Crystal record: NbTi2Ru (P4/mmm)

This crystal was derived from ZrTi2Ru (P4/mmm) by replacing Zr by Nb.

We optimised the atoms and lattice with plane-wave r2SCAN in our DFT code, keeping the symmetry. For comparison we relaxed it with PBEsol (our DFT code).

Computing times, on virtual CPUs of a shared AMD EPYC server
Method | k-points | One run
r2SCAN (our DFT code) | 12×12×6 | 36 s on 1 CPU
PBEsol (our DFT code) | 12×12×6 | 26 s on 1 CPU
r2SCAN+rVV10 (VASP) | 12×12×6 | not given
TM (VASP) | 12×12×6 | not given
HSE06 (our DFT code) | 10×10×5 | 35 s on 4 CPUs
HISS (our DFT code) | 10×10×5 | 40 s on 4 CPUs
One run is the wall time to compute the 4-atom cell from scratch, at fixed geometry with those k-points, plus any analysis of its bands, orbitals and charges, which differs between methods.

The plasma energy is the unscreened one, from the bands' slopes on the Fermi surface, which was sampled on a fine grid of its own, and not on the k-mesh. It is not the plasmon's energy, which is shifted by transitions between bands. Among metals that have been measured, Drude fits to optical data mostly come within 10% of such values for simple and noble metals. They are up to about 40% lower for transition metals and their compounds, and lower still for strongly correlated ones. The mean over directions is a root mean square, and can be far from the value in any one direction: here the values in the basal plane and along c differ by a factor of up to 1.6. The resistivity is only the part that phonons cause in a perfect, ordered crystal, by the Boltzmann equation with harmonic phonons and no thermal expansion. In tests, half of 74 compounds measured 1.1 to 2 times r2SCAN's value, or 1.2 to 2.1 times PBEsol's, in part from their defects. A quarter measured more, carbides often several times as much, and a few about a third less than was computed. The mean over directions is the inverse of the mean conductivity, and is near a polycrystal's value.

The crystal is tetragonal, P4/mmm (No. 123), with a = 3.075 Å, c = 6.748 Å. Its sites are Ti 2h (1/2, 1/2, 0.276); Nb 1a (0, 0, 0); Ru 1b (0, 0, 1/2).

Formation energy (eV/atom): r2SCAN gives −0.403, PBEsol gives −0.363
Volume per atom (Å³): r2SCAN gives 15.95, PBEsol gives 15.48
Resistivity from phonons at 300 K (mean over directions), in μΩ cm: r2SCAN gives 37.1, PBEsol gives 27.5
Drude plasma energy (mean over directions), in eV: r2SCAN gives 5.05, PBEsol gives 5.52

It has no band gap in r2SCAN, and the states at the Fermi level are mainly Ti d and Nb d. It has none in HSE06 or HISS either.

At 0 K, r2SCAN finds no imaginary vibration in a supercell of 128 atoms.